Relaxed structures from a DFT study of interstitial Si in GaP (F-43m)

They can include metastable forms and reference structures, such as a clean host or a free molecule. Learned potentials proposed many of the starting structures, and made any amorphous part.

A periodic cell (Ga27P27Si), relaxed in HSE06:
55
Lattice="-8.178 0 8.178 0 8.178 8.178 -8.178 8.178 0" pbc="T T T"
P -2.013 3.457 3.268
P -6.794 6.829 4.036
P -9.544 9.525 4.038
P -4.083 4.046 4.061
Ga -0.08 5.362 5.296
Ga -5.445 5.492 5.434
Ga -8.143 8.181 5.423
Ga -10.947 10.83 5.6
P -6.804 4.124 6.76
P -9.513 6.822 6.78
P -4.064 6.842 6.773
P -12.343 9.475 6.821
P -6.783 9.553 6.769
P -9.546 12.257 6.804
Ga -5.451 2.753 8.125
Ga -2.716 5.471 8.138
Ga -10.883 8.184 8.13
Ga -5.406 8.212 8.148
Ga -8.15 10.907 8.135
Ga -8.089 5.517 8.153
Si -9.534 4.046 9.396
P -12.338 6.861 9.419
P -14.943 9.472 9.399
P -6.754 6.866 9.51
P -9.527 9.55 9.487
P -4.056 9.555 9.494
P -12.249 12.272 9.485
P -6.799 12.274 9.495
P -9.522 15.001 9.484
Ga -10.913 5.695 10.778
Ga -2.715 8.174 10.847
Ga -16.116 10.887 10.77
Ga -5.436 10.902 10.847
Ga -8.16 13.646 10.85
Ga -5.404 5.475 10.851
Ga -13.623 8.197 10.85
Ga -8.14 8.222 10.851
Ga -10.886 10.916 10.851
P -9.522 6.889 12.204
P -12.255 9.547 12.201
P -6.799 9.567 12.222
P -14.917 12.269 12.198
P -9.521 12.281 12.212
P -12.24 14.998 12.226
Ga -5.487 8.141 13.56
Ga -10.892 8.2 13.571
Ga -13.606 10.912 13.573
Ga -8.165 10.924 13.582
Ga -10.879 13.638 13.588
P -9.535 9.539 14.904
P -12.262 12.266 14.916
P -15.049 14.925 14.863
Ga -8.19 8.143 16.234
Ga -10.909 10.881 16.247
Ga -13.66 13.609 16.247

A periodic cell (Ga27P27Si, charge +1, net moment 1 μB), relaxed in DD-RSH-CAM:
55
Lattice="-8.178 0 8.178 0 8.178 8.178 -8.178 8.178 0" pbc="T T T"
Ga -2.723 5.445 2.731
Ga -5.449 8.167 2.735
P -4.108 4.096 4.074
P -6.795 6.782 4.067
P -9.52 9.528 4.065
Ga -0.004 5.439 5.434
Ga -2.731 8.161 5.449
Ga -5.453 10.884 5.438
Ga -2.714 2.845 5.462
Ga -5.45 5.446 5.458
Ga -8.06 8.166 5.457
Si -10.844 8.333 5.512
P -6.819 4.065 6.796
P -9.543 6.796 6.814
P -4.093 6.802 6.816
P -12.29 9.529 6.836
P -6.796 9.547 6.834
P -9.516 12.286 6.839
Ga -5.528 2.758 8.243
Ga -8.152 5.382 8.201
Ga -2.742 5.438 8.175
Ga -5.461 8.148 8.182
Ga -0.017 8.159 8.162
Ga -8.179 10.89 8.18
Ga -2.729 10.882 8.166
Ga -5.46 13.616 8.174
Ga -10.899 8.165 8.297
P -9.56 4.067 9.539
P -6.811 6.785 9.545
P -15.002 9.504 9.536
P -4.111 9.542 9.522
P -12.27 12.246 9.54
P -6.815 12.255 9.538
P -9.533 14.96 9.517
P -12.293 6.785 9.565
P -9.524 9.545 9.563
Ga -8.113 2.759 10.834
Ga -2.728 8.166 10.801
Ga -8.174 8.147 10.897
Ga -10.917 10.888 10.904
Ga -5.458 10.891 10.9
Ga -13.628 13.581 10.914
Ga -8.181 13.613 10.896
P -6.834 9.54 12.248
P -9.543 6.803 12.264
P -12.266 9.525 12.266
P -14.996 12.244 12.268
P -9.535 12.237 12.251
P -12.243 14.998 12.292
Ga -5.557 8.165 13.63
Ga -8.19 10.882 13.628
Ga -10.908 13.518 13.63
P -9.548 9.524 14.987
P -12.288 12.233 14.999
P -15.021 14.96 15.001

A periodic cell (Ga27P27Si, charge +3, atomic moments summing to 0.6 μB), relaxed in r2SCAN:
55
Lattice="-8.178 0 8.178 0 8.178 8.178 -8.178 8.178 0" pbc="T T T"
Ga -0.062 2.77 2.727
Ga -2.763 5.446 2.714
Ga -5.505 8.18 2.723
P -4.174 4.125 4.056
P -6.883 6.822 4.081
P -9.581 9.538 4.069
Ga -2.775 2.779 5.31
Ga -5.51 5.461 5.441
Ga -8.24 8.18 5.441
Ga -2.782 8.189 5.463
Ga -5.502 10.914 5.465
P -9.581 6.795 6.795
P -4.183 6.842 6.785
P -6.849 9.513 6.786
P -12.384 9.57 6.849
P -9.551 12.292 6.786
P -6.852 4.063 6.856
Ga -2.778 5.592 8.127
Ga -0.069 8.189 8.146
Si -5.598 2.72 8.185
Ga -8.249 5.45 8.216
Ga -10.95 8.03 8.218
Ga -5.497 8.2 8.184
Ga -10.849 10.901 8.184
Ga -8.058 10.906 8.176
Ga -2.788 10.907 8.179
Ga -5.487 13.61 8.165
P -9.604 4.081 9.537
P -6.85 6.809 9.521
P -4.132 9.538 9.533
P -15.05 9.575 9.516
P -12.379 12.225 9.502
P -12.347 6.783 9.568
P -9.545 9.492 9.583
P -6.844 12.296 9.568
P -9.581 15.01 9.551
Ga -2.78 8.196 10.89
Ga -5.482 10.898 10.875
Ga -8.236 13.639 10.899
Ga -5.561 5.5 10.964
Ga -8.138 8.091 10.99
Ga -10.953 10.863 11.051
P -9.616 6.813 12.278
P -12.352 9.515 12.296
P -6.855 9.581 12.274
P -15.031 12.258 12.268
P -9.581 12.294 12.285
P -12.286 14.989 12.262
Ga -8.143 5.517 13.557
Ga -5.562 8.106 13.569
Ga -8.254 10.884 13.648
Ga -10.976 13.615 13.65
P -9.612 9.543 14.997
P -12.319 12.252 14.995
P -15.037 14.989 15.018

A periodic cell (Ga27P27Si, charge +1, atomic moments summing to 0.4 μB), relaxed in r2SCAN:
55
Lattice="-8.178 0 8.178 0 8.178 8.178 -8.178 8.178 0" pbc="T T T"
Ga -2.723 5.443 2.733
Ga -5.446 8.169 2.737
P -4.111 4.096 4.074
P -6.789 6.783 4.069
P -9.532 9.513 4.077
Ga -0.008 5.439 5.44
Ga -5.451 10.888 5.445
Ga -2.724 2.843 5.455
Ga -5.45 5.444 5.46
Ga -8.057 8.161 5.457
Ga -2.73 8.164 5.451
Si -10.885 8.309 5.474
P -6.81 4.062 6.806
P -9.554 6.821 6.807
P -4.092 6.802 6.817
P -12.281 9.515 6.828
P -6.796 9.546 6.834
P -9.521 12.276 6.835
Ga -5.517 2.754 8.245
Ga -8.162 5.391 8.193
Ga -2.739 5.438 8.172
Ga -5.463 8.149 8.183
Ga -0.014 8.161 8.164
Ga -8.176 10.894 8.182
Ga -2.724 10.89 8.171
Ga -5.457 13.619 8.179
Ga -10.902 8.161 8.303
P -9.552 4.065 9.548
P -6.813 6.785 9.546
P -14.999 9.507 9.539
P -4.112 9.545 9.518
P -12.264 12.246 9.541
P -6.816 12.257 9.542
P -9.529 14.96 9.512
P -12.292 6.784 9.572
P -9.524 9.547 9.563
Ga -8.114 2.754 10.845
Ga -2.732 8.165 10.785
Ga -8.176 8.15 10.897
Ga -10.913 10.89 10.908
Ga -5.458 10.893 10.9
Ga -13.633 13.579 10.909
Ga -8.18 13.619 10.9
P -6.839 9.544 12.248
P -9.542 6.801 12.266
P -12.266 9.527 12.27
P -14.996 12.243 12.274
P -9.534 12.239 12.257
P -12.245 15.011 12.29
Ga -5.572 8.163 13.627
Ga -8.187 10.888 13.635
Ga -10.906 13.523 13.63
P -9.547 9.525 14.99
P -12.281 12.239 15.001
P -15.023 14.958 15.005

A periodic cell (Ga27P27Si, charge -1, atomic moments summing to 0.5 μB), relaxed in r2SCAN:
55
Lattice="-8.178 0 8.178 0 8.178 8.178 -8.178 8.178 0" pbc="T T T"
Ga -5.421 2.747 2.726
Ga -10.879 8.185 2.732
Ga -5.422 8.121 2.771
P -4.048 4.132 4.056
P -6.819 6.815 4.082
P -9.499 9.575 4.058
Ga -2.694 2.758 5.406
Ga -10.857 5.441 5.427
Ga -5.415 5.536 5.377
Ga -8.158 8.201 5.434
Ga -8.146 13.578 5.433
Ga -8.074 2.676 5.499
P -6.819 4.268 6.706
Si -12.117 9.45 6.749
P -9.489 6.804 6.789
P -4.044 6.829 6.801
P -6.784 9.551 6.803
P -9.521 12.266 6.796
Ga -5.092 3.205 7.747
P -14.16 9.318 7.848
Ga -10.888 2.74 8.166
Ga -13.621 5.471 8.154
Ga -8.137 5.51 8.169
Ga -10.817 8.16 8.177
Ga -5.411 8.197 8.164
Ga -8.161 10.911 8.166
Ga -10.882 13.618 8.173
Ga -8.27 16.238 8.177
P -9.508 4.118 9.499
P -12.245 6.83 9.513
P -6.773 6.843 9.546
P -9.48 9.52 9.548
P -4.06 9.553 9.542
P -6.788 12.267 9.529
P -12.209 12.282 9.56
P -9.58 14.927 9.575
P -15.16 9.312 9.748
Ga -8.184 2.763 10.884
Ga -10.891 5.48 10.853
Ga -8.142 8.189 10.931
Ga -10.849 10.875 10.896
Ga -13.595 13.632 10.88
Ga -8.16 13.598 10.913
P -14.954 12.254 12.227
P -12.226 14.963 12.229
P -9.511 6.796 12.261
P -12.236 9.534 12.254
P -6.752 9.521 12.256
P -9.481 12.214 12.295
Ga -10.856 8.19 13.619
Ga -13.597 10.911 13.611
Ga -13.597 16.313 13.604
P -9.517 9.538 15.016
P -12.242 12.279 14.978
P -15.017 14.941 14.956
